Relaxed structures: TiPt3S8

One point defect at a time was put into TiPt3S8: S vacancy (site 2 of 4); Ti vacancy. The perfect cell has 48 atoms. Its lattice was held, and the atoms relaxed.

TiPt3S8 (P-3m1), relaxed in rVV10:
{"group": "P-3m1", "cell": {"a": 3.584, "c": 21.002}, "sites": [["Pt", "1a", 0, 0, 0], ["Pt", "2c", 0, 0, 0.2438], ["S", "2d", "1/3", "2/3", 0.1839], ["S", "2d", "1/3", "2/3", 0.4349], ["S", "2d", "1/3", "2/3", 0.6959], ["S", "2d", "1/3", "2/3", 0.9399], ["Ti", "1b", 0, 0, 0.5]]}

TiPt3S8 (P-3m1), relaxed in r2SCAN+D3(BJ)-ATM:
{"group": "P-3m1", "cell": {"a": 3.518, "c": 21.612}, "sites": [["Pt", "1a", 0, 0, 0], ["Pt", "2c", 0, 0, 0.2455], ["S", "2d", "1/3", "2/3", 0.1881], ["S", "2d", "1/3", "2/3", 0.437], ["S", "2d", "1/3", "2/3", 0.6968], ["S", "2d", "1/3", "2/3", 0.9424], ["Ti", "1b", 0, 0, 0.5]]}

A neutral S vacancy (site 2 of 4) in TiPt3S8 (P-3m1), 48-atom cell, relaxed in r2SCAN+D3(BJ):
{"group": "P3m1", "cell": {"a": 7.034, "c": 21.228}, "sites": [["Pt", "1b", "1/3", "2/3", 0.2406], ["Pt", "1b", "1/3", "2/3", 0.7599], ["Pt", "1b", "1/3", "2/3", 0.9984], ["Pt", "3d", 0.3309, 0.1655, 0.9975], ["Pt", "3d", 0.3332, 0.1666, 0.2418], ["Pt", "3d", 0.3334, 0.1667, 0.7589], ["S", "1a", 0, 0, 0.3006], ["S", "1a", 0, 0, 0.5647], ["S", "1a", 0, 0, 0.8171], ["S", "1c", "2/3", "1/3", 0.1835], ["S", "1c", "2/3", "1/3", 0.4362], ["S", "1c", "2/3", "1/3", 0.6998], ["S", "1c", "2/3", "1/3", 0.9419], ["S", "3d", 0.0005, 0.5003, 0.0573], ["S", "3d", 0.0019, 0.5009, 0.3001], ["S", "3d", 0.1647, 0.3294, 0.9414], ["S", "3d", 0.1653, 0.3306, 0.1827], ["S", "3d", 0.1666, 0.3333, 0.4364], ["S", "3d", 0.1673, 0.3347, 0.7004], ["S", "3d", 0.5, 0.0001, 0.5646], ["S", "3d", 0.5011, 0.0022, 0.8176], ["Ti", "1b", "1/3", "2/3", 0.5003], ["Ti", "3d", 0.3334, 0.1667, 0.5004]]}

A neutral S vacancy (site 2 of 4) in TiPt3S8 (P-3m1), 48-atom cell, relaxed in rVV10:
{"group": "P3m1", "cell": {"a": 7.168, "c": 21.002}, "sites": [["Pt", "1b", "1/3", "2/3", 0.2408], ["Pt", "1b", "1/3", "2/3", 0.7596], ["Pt", "1b", "1/3", "2/3", 0.999], ["Pt", "3d", 0.3311, 0.1656, 0.9978], ["Pt", "3d", 0.3333, 0.1666, 0.2418], ["Pt", "3d", 0.3334, 0.1667, 0.7585], ["S", "1a", 0, 0, 0.3022], ["S", "1a", 0, 0, 0.5659], ["S", "1a", 0, 0, 0.8184], ["S", "1c", "2/3", "1/3", 0.182], ["S", "1c", "2/3", "1/3", 0.4353], ["S", "1c", "2/3", "1/3", 0.6978], ["S", "1c", "2/3", "1/3", 0.9396], ["S", "3d", 0.0017, 0.5009, 0.3018], ["S", "3d", 0.1647, 0.3293, 0.9404], ["S", "3d", 0.1654, 0.3308, 0.1811], ["S", "3d", 0.1666, 0.3332, 0.4354], ["S", "3d", 0.1673, 0.3347, 0.6985], ["S", "3d", 0.5, 0.0001, 0.5657], ["S", "3d", 0.5001, 0.0002, 0.0593], ["S", "3d", 0.5013, 0.0025, 0.8189], ["Ti", "1b", "1/3", "2/3", 0.5001], ["Ti", "3d", 0.3336, 0.1668, 0.5005]]}

A neutral S vacancy (site 2 of 4) in TiPt3S8 (P-3m1), 48-atom cell, relaxed in r2SCAN+D3(BJ)-ATM:
{"group": "P3m1", "cell": {"a": 7.036, "c": 21.612}, "sites": [["Pt", "1b", "1/3", "2/3", 0.2417], ["Pt", "1b", "1/3", "2/3", 0.7589], ["Pt", "1b", "1/3", "2/3", 0.9982], ["Pt", "3d", 0.3308, 0.1654, 0.9975], ["Pt", "3d", 0.3332, 0.1666, 0.2427], ["Pt", "3d", 0.3334, 0.1667, 0.758], ["S", "1a", 0, 0, 0.3005], ["S", "1a", 0, 0, 0.5634], ["S", "1a", 0, 0, 0.8153], ["S", "1c", "2/3", "1/3", 0.1853], ["S", "1c", "2/3", "1/3", 0.4372], ["S", "1c", "2/3", "1/3", 0.7], ["S", "1c", "2/3", "1/3", 0.943], ["S", "3d", 0.0009, 0.5005, 0.0563], ["S", "3d", 0.0017, 0.5008, 0.3001], ["S", "3d", 0.1647, 0.3293, 0.9422], ["S", "3d", 0.1655, 0.3309, 0.1847], ["S", "3d", 0.1666, 0.3332, 0.4373], ["S", "3d", 0.1673, 0.3345, 0.7005], ["S", "3d", 0.5, 0, 0.5633], ["S", "3d", 0.501, 0.0019, 0.8158], ["Ti", "1b", "1/3", "2/3", 0.4999], ["Ti", "3d", 0.3336, 0.1668, 0.5003]]}

A neutral Ti vacancy in TiPt3S8 (P-3m1), 48-atom cell, relaxed in r2SCAN+D3(BJ):
{"group": "P-3m1", "cell": {"a": 7.034, "c": 21.228}, "sites": [["Pt", "1a", 0, 0, 0], ["Pt", "2c", 0, 0, 0.253], ["Pt", "3e", 0, 0.5, 0], ["Pt", "6i", 0.0002, 0.5001, 0.2533], ["S", "2d", "1/3", "2/3", 0.1945], ["S", "2d", "1/3", "2/3", 0.4346], ["S", "2d", "1/3", "2/3", 0.6876], ["S", "2d", "1/3", "2/3", 0.9413], ["S", "6i", 0.1664, 0.3327, 0.3118], ["S", "6i", 0.1667, 0.3334, 0.0587], ["S", "6i", 0.1669, 0.3339, 0.8055], ["S", "6i", 0.1712, 0.3424, 0.5606], ["Ti", "3f", 0, 0.5, 0.5]]}

A neutral Ti vacancy in TiPt3S8 (P-3m1), 48-atom cell, relaxed in rVV10:
{"group": "P-3m1", "cell": {"a": 7.168, "c": 21.002}, "sites": [["Pt", "1a", 0, 0, 0], ["Pt", "2c", 0, 0, 0.25], ["Pt", "3e", 0, 0.5, 0], ["Pt", "6i", 0.0003, 0.5001, 0.2503], ["S", "2d", "1/3", "2/3", 0.1898], ["S", "2d", "1/3", "2/3", 0.4334], ["S", "2d", "1/3", "2/3", 0.6886], ["S", "2d", "1/3", "2/3", 0.9396], ["S", "6i", 0.1664, 0.3328, 0.3106], ["S", "6i", 0.1667, 0.3334, 0.0604], ["S", "6i", 0.1669, 0.3339, 0.81], ["S", "6i", 0.1723, 0.3446, 0.562], ["Ti", "3f", 0, 0.5, 0.5]]}

A neutral Ti vacancy in TiPt3S8 (P-3m1), 48-atom cell, relaxed in r2SCAN+D3(BJ)-ATM:
{"group": "P-3m1", "cell": {"a": 7.036, "c": 21.612}, "sites": [["Pt", "1a", 0, 0, 0], ["Pt", "2c", 0, 0, 0.255], ["Pt", "3e", 0, 0.5, 0], ["Pt", "6i", 0.0002, 0.5001, 0.2553], ["S", "2d", "1/3", "2/3", 0.1975], ["S", "2d", "1/3", "2/3", 0.4356], ["S", "2d", "1/3", "2/3", 0.6867], ["S", "2d", "1/3", "2/3", 0.9422], ["S", "6i", 0.1663, 0.3327, 0.3128], ["S", "6i", 0.1667, 0.3333, 0.0578], ["S", "6i", 0.1669, 0.3338, 0.8026], ["S", "6i", 0.1711, 0.3421, 0.5593], ["Ti", "3f", 0, 0.5, 0.5]]}
